Relaxed structures from a DFT study of Si on Hf's site in HfO2 (P21/c)

They can include metastable forms, forms that only their symmetry keeps from distorting, and reference structures, such as a clean host or a free molecule. Many lattices were held, and may come from another functional.

A supercell with the defect (23 Hf, 48 O and 1 Si atoms, charge -2), relaxed in r2SCAN:
72
Lattice="5.95 -5.1583 -5.2013 5.95 5.1583 -5.2013 9.3195 0 5.1823" pbc="T T T"
Si 13.243 0.339 -8.788
O 10.99 1.476 -7.711
O 11.549 -1.475 -7.61
O 13.583 0.923 -7.091
O 8.359 0.793 -6.953
Hf 10.163 -0.215 -6.743
Hf 15.278 -0.209 -6.703
Hf 7.255 -2.831 -6.28
Hf 12.315 2.344 -6.302
Hf 7.236 2.387 -6.291
O 14.064 -1.701 -6.052
O 8.964 -1.72 -5.983
O 8.989 3.419 -6.016
O 15.89 1.261 -5.328
O 6.083 3.76 -5.288
O 10.779 1.231 -5.231
O 6.222 -1.272 -5.088
O 11.31 -1.25 -5.07
O 16.35 -1.246 -5.084
O 13.123 1.674 -4.452
O 8.051 -3.457 -4.386
O 7.972 1.783 -4.353
Hf 14.811 2.804 -4.154
Hf 4.694 -2.454 -4.103
Hf 14.811 -2.378 -4.136
Hf 9.746 -2.339 -4.138
Hf 9.713 2.794 -4.128
Hf 6.83 0.206 -3.706
Hf 11.925 0.223 -3.678
Hf 17.015 0.222 -3.672
O 13.637 -0.881 -3.421
O 18.695 -0.855 -3.425
O 8.582 -0.837 -3.428
O 8.697 4.446 -3.446
O 10.382 -3.802 -2.718
O 5.276 1.262 -2.74
O 10.359 1.345 -2.703
O 15.418 1.337 -2.738
O 15.923 -1.357 -2.501
O 5.843 -1.312 -2.504
O 10.868 -1.309 -2.492
O 10.873 3.831 -2.482
O 12.659 -4.284 -1.828
O 2.504 0.838 -1.802
O 7.586 0.868 -1.806
O 12.693 0.9 -1.825
Hf 4.216 -0.241 -1.549
Hf 9.286 -0.213 -1.533
Hf 14.388 -0.236 -1.521
Hf 11.52 -2.786 -1.093
Hf 6.387 2.346 -1.108
Hf 11.509 2.368 -1.079
O 8.11 -1.702 -0.822
O 13.167 -1.656 -0.804
O 13.092 3.544 -0.785
O 14.889 -3.764 -0.331
O 4.848 1.237 -0.123
O 15.02 1.193 -0.126
O 9.936 1.251 -0.137
O 5.345 -1.267 0.098
O 10.423 -1.246 0.073
O 12.226 -3.444 0.796
O 7.156 1.7 0.797
O 12.264 1.708 0.782
Hf 13.985 2.847 1.062
Hf 5.975 0.216 1.517
Hf 11.111 0.196 1.48
O 7.675 -0.892 1.791
O 12.818 -0.898 1.772
O 9.549 1.301 2.406
O 10.036 -1.329 2.622
Hf 8.458 -0.218 3.679

A supercell with the defect (47 Hf, 96 O and 1 Si atoms, charge -2), relaxed in r2SCAN:
144
Lattice="-4.2297 10.3166 -5.1886 -4.2297 -10.3166 -5.1886 -6.8102 0 10.3962" pbc="T T T"
O -8.811 -1.479 -7.586
O -6.771 0.924 -7.064
O -6.829 -4.29 -6.987
Hf -10.179 -0.204 -6.73
Hf -8.024 -2.806 -6.277
Hf -8.04 2.35 -6.277
O -6.291 -1.698 -6.022
O -6.293 3.452 -5.992
O -4.61 -8.909 -5.488
O -4.481 -3.9 -5.302
O -4.457 1.246 -5.291
O -4.472 6.344 -5.292
O -9.573 1.23 -5.211
O -9.065 -1.254 -5.039
O -7.261 -3.44 -4.367
O -7.245 1.674 -4.414
O -7.26 6.87 -4.376
Hf -5.499 -7.594 -4.095
Hf -10.632 -2.352 -4.105
Hf -5.554 -2.362 -4.11
Hf -5.555 2.785 -4.118
Hf -5.525 8.002 -4.107
Hf -8.407 -4.956 -3.667
Hf -3.342 -4.939 -3.675
Hf -8.447 0.211 -3.655
Hf -3.333 0.217 -3.656
Hf -8.427 5.379 -3.673
Hf -3.345 5.37 -3.686
O -6.697 -6.031 -3.395
O -6.725 -0.867 -3.398
O -11.784 -0.844 -3.388
O -6.737 4.266 -3.393
O -9.987 -3.832 -2.696
O -4.912 -3.821 -2.708
O -10.005 1.336 -2.661
O -4.928 1.319 -2.712
O -4.913 6.411 -2.727
O -5.121 -8.829 -2.509
O -4.352 -6.44 -2.483
O -9.507 -1.329 -2.456
O -4.429 -1.328 -2.489
O -9.504 3.827 -2.473
O -4.415 3.81 -2.494
O -7.692 -4.311 -1.771
O -2.589 -4.27 -1.791
O -12.785 0.855 -1.771
O -7.695 0.862 -1.773
O -2.627 0.869 -1.8
O -7.693 6.012 -1.778
Hf -5.966 -5.39 -1.525
Hf -11.079 -0.211 -1.489
Hf -5.977 -0.215 -1.514
Hf -5.967 4.941 -1.523
Hf -8.864 -2.799 -1.072
Hf -3.772 -2.787 -1.066
Hf -8.862 2.365 -1.063
Hf -3.762 2.368 -1.074
Hf -8.849 7.529 -1.07
O -7.143 -6.879 -0.794
O -12.227 -1.734 -0.801
O -7.154 -1.728 -0.811
O -2.184 -1.624 -0.778
O -7.145 3.432 -0.806
O -2.104 3.495 -0.798
O -7.165 8.608 -0.776
O -10.436 -3.901 -0.094
O -5.348 -3.917 -0.103
O -10.421 1.252 -0.081
O -5.347 1.256 -0.114
O -10.423 6.411 -0.097
O -5.342 6.406 -0.108
O -9.929 -6.398 0.123
O -4.841 -6.417 0.113
O -9.925 -1.251 0.13
O -4.878 -1.246 0.116
O -9.914 3.918 0.124
O -4.85 3.917 0.112
O -8.127 -8.576 0.827
O -8.135 -3.439 0.823
O -13.17 1.723 0.841
O -8.128 1.727 0.829
O -3.053 1.733 0.817
O -8.127 6.888 0.832
O -13.236 -3.387 0.857
Hf -6.406 -7.527 1.095
Hf -11.502 -2.356 1.091
Hf -6.411 -2.37 1.084
Hf -11.472 2.817 1.098
Hf -6.404 2.798 1.081
Hf -9.298 -4.945 1.534
Hf -9.294 0.216 1.537
Hf -4.205 0.218 1.517
Hf -9.287 5.387 1.544
Si -13.921 0.342 1.633
O -7.575 -6.009 1.799
O -7.574 -0.855 1.783
O -2.52 -0.844 1.787
O -12.502 -0.705 1.769
O -12.645 4.321 1.793
O -7.566 4.31 1.786
O -10.853 -3.821 2.498
O -5.766 -3.834 2.49
O -5.789 1.333 2.477
O -10.822 1.36 2.52
O -10.857 6.507 2.501
O -10.365 -6.493 2.725
O -10.325 -1.33 2.748
O -5.282 -1.343 2.7
O -10.349 3.848 2.726
O -5.267 3.825 2.708
O -10.323 9.002 2.653
O -8.553 -4.302 3.42
O -8.547 0.849 3.425
O -3.525 0.821 3.431
O -8.558 5.992 3.433
Hf -11.94 -5.383 3.702
Hf -6.837 -5.378 3.689
Hf -11.888 -0.211 3.721
Hf -6.826 -0.214 3.673
Hf -11.933 4.937 3.698
Hf -6.837 4.95 3.679
Hf -9.75 -7.976 4.134
Hf -9.714 -2.8 4.132
Hf -9.708 2.371 4.13
Hf -4.622 2.359 4.111
Hf -9.758 7.555 4.124
O -7.999 -6.872 4.403
O -7.997 -1.72 4.387
O -7.983 3.423 4.378
O -6.188 1.253 5.067
O -10.915 8.913 5.122
O -10.778 -6.39 5.319
O -10.788 -1.254 5.326
O -5.697 -1.244 5.282
O -10.78 3.872 5.319
O -8.977 -3.429 6.012
O -8.968 1.715 6.012
Hf -7.257 -2.352 6.277
Hf -7.252 2.791 6.28
Hf -5.053 0.211 6.697
O -8.436 -0.868 7.001
O -8.42 4.303 6.977
O -6.594 1.319 7.63
Hf -7.679 -0.211 8.904

A supercell with the defect (23 Hf, 48 O and 1 Si atoms, charge -2), relaxed in HSE06:
72
Lattice="5.9533 -5.1465 -5.1997 5.9533 5.1465 -5.1997 9.3196 0 5.1751" pbc="T T T"
Si 13.245 0.341 -8.786
O 11 1.48 -7.705
O 11.541 -1.471 -7.602
O 13.6 0.94 -7.098
O 8.37 0.806 -6.963
Hf 10.166 -0.208 -6.743
Hf 15.281 -0.202 -6.706
Hf 7.261 -2.819 -6.275
Hf 7.242 2.386 -6.287
O 8.962 -1.699 -5.968
O 14.063 -1.681 -6.039
O 8.987 3.426 -6.004
O 15.904 1.265 -5.331
O 6.076 3.748 -5.294
O 10.794 1.235 -5.229
O 6.219 -1.267 -5.082
O 11.308 -1.244 -5.067
O 16.348 -1.239 -5.085
O 13.137 1.664 -4.465
O 8.067 -3.457 -4.397
O 7.986 1.772 -4.367
Hf 14.814 -2.368 -4.139
Hf 9.749 -2.328 -4.138
Hf 9.717 2.793 -4.131
Hf 6.835 0.21 -3.703
Hf 11.932 0.227 -3.677
Hf 17.022 0.225 -3.675
O 13.634 -0.887 -3.409
O 18.692 -0.86 -3.417
O 8.578 -0.842 -3.413
O 8.696 4.431 -3.435
O 10.395 -3.789 -2.72
O 5.285 1.261 -2.741
O 10.371 1.345 -2.705
O 15.43 1.337 -2.743
O 5.838 -1.301 -2.501
O 10.865 -1.299 -2.491
O 15.921 -1.347 -2.503
O 10.871 3.829 -2.482
O 12.671 -4.257 -1.844
O 2.514 0.853 -1.814
O 7.597 0.884 -1.82
O 12.706 0.915 -1.839
Hf 4.217 -0.236 -1.551
Hf 9.288 -0.206 -1.536
Hf 14.39 -0.232 -1.524
Hf 6.369 -2.802 -1.1
Hf 11.526 -2.774 -1.094
Hf 6.39 2.346 -1.106
Hf 11.515 2.369 -1.08
O 8.105 -1.679 -0.81
O 13.164 -1.637 -0.794
O 13.086 3.555 -0.775
O 14.898 -3.746 -0.341
O 4.858 1.24 -0.125
O 15.034 1.193 -0.132
O 9.947 1.255 -0.141
O 5.339 -1.261 0.098
O 10.419 -1.24 0.071
O 12.237 -3.443 0.78
O 7.166 1.688 0.783
O 12.275 1.698 0.765
Hf 8.862 -2.344 1.042
Hf 14.015 -2.445 1.073
Hf 13.985 2.846 1.055
Hf 5.978 0.22 1.517
Hf 11.114 0.2 1.478
O 7.669 -0.898 1.801
O 12.813 -0.902 1.778
O 9.558 1.302 2.4
O 10.029 -1.319 2.616
Hf 8.457 -0.213 3.672

A supercell with the defect (23 Hf, 48 O and 1 Si atoms, charge -2), relaxed in PBEsol:
72
Lattice="5.9388 -5.1564 -5.1834 5.9388 5.1564 -5.1834 9.2859 0 5.1461" pbc="T T T"
Si 13.172 0.332 -8.759
O 10.991 1.461 -7.705
O 11.556 -1.449 -7.606
O 13.538 0.903 -7.045
O 8.346 0.79 -6.918
Hf 10.15 -0.216 -6.722
Hf 15.244 -0.21 -6.694
Hf 7.236 -2.829 -6.258
Hf 12.284 2.343 -6.284
Hf 7.219 2.386 -6.267
O 8.951 -1.73 -5.981
O 14.041 -1.714 -6.049
O 8.978 3.408 -6.012
O 15.843 1.262 -5.31
O 10.749 1.236 -5.22
O 6.097 3.789 -5.249
O 6.214 -1.257 -5.082
O 11.285 -1.242 -5.07
O 16.322 -1.24 -5.089
O 8.012 -3.437 -4.362
O 13.076 1.703 -4.421
O 7.951 1.796 -4.331
Hf 4.69 -2.435 -4.09
Hf 14.779 -2.364 -4.135
Hf 9.721 -2.336 -4.131
Hf 9.696 2.805 -4.12
Hf 6.812 0.218 -3.694
Hf 11.888 0.23 -3.673
Hf 16.967 0.232 -3.674
O 8.669 4.448 -3.451
O 13.61 -0.855 -3.437
O 8.565 -0.818 -3.435
O 18.655 -0.837 -3.445
O 10.345 -3.798 -2.708
O 5.26 1.278 -2.722
O 10.325 1.349 -2.696
O 15.373 1.345 -2.732
O 15.887 -1.35 -2.519
O 5.829 -1.31 -2.508
O 10.843 -1.31 -2.502
O 10.851 3.829 -2.495
O 12.615 -4.3 -1.813
O 2.491 0.827 -1.783
O 7.557 0.855 -1.79
O 12.647 0.881 -1.812
Hf 4.21 -0.241 -1.544
Hf 9.267 -0.216 -1.537
Hf 14.353 -0.235 -1.533
Hf 11.481 -2.788 -1.098
Hf 6.365 2.349 -1.108
Hf 11.472 2.366 -1.086
O 8.096 -1.715 -0.842
O 13.141 -1.674 -0.833
O 13.078 3.52 -0.816
O 14.85 -3.77 -0.324
O 4.826 1.242 -0.119
O 14.969 1.206 -0.135
O 9.901 1.251 -0.138
O 5.335 -1.256 0.084
O 10.399 -1.24 0.055
O 12.184 -3.418 0.795
O 7.123 1.727 0.803
O 12.219 1.731 0.78
Hf 8.839 -2.344 1.034
Hf 13.95 2.853 1.038
Hf 5.951 0.226 1.504
Hf 11.07 0.209 1.461
O 12.784 -0.874 1.732
O 7.663 -0.863 1.756
O 9.512 1.311 2.396
O 10.007 -1.325 2.597
Hf 8.438 -0.215 3.651
